Relaxed structures: CaGeF4

In CaGeF4, every Ca atom was replaced by Mg or Ba. Each began in the structure of CaGeF4, and the atoms and the lattice relaxed within its symmetry.

CaGeF4 (Amm2), relaxed in r2SCAN:
{"group": "Amm2", "cell": {"a": 5.391, "b": 5.519, "c": 5.681}, "sites": [["Ca", "2a", 0, 0, 0.0014], ["F", "8f", 0.2461, 0.231, 0.7335], ["Ge", "2b", 0.5, 0, 0.5659]]}

MgGeF4 (Amm2), unstable to distortion according to a learned potential, relaxed in r2SCAN:
{"group": "Amm2", "cell": {"a": 5.334, "b": 5.152, "c": 5.195}, "sites": [["F", "8f", 0.2276, 0.2443, 0.7415], ["Ge", "2b", 0.5, 0, 0.5388], ["Mg", "2a", 0, 0, 0.9967]]}
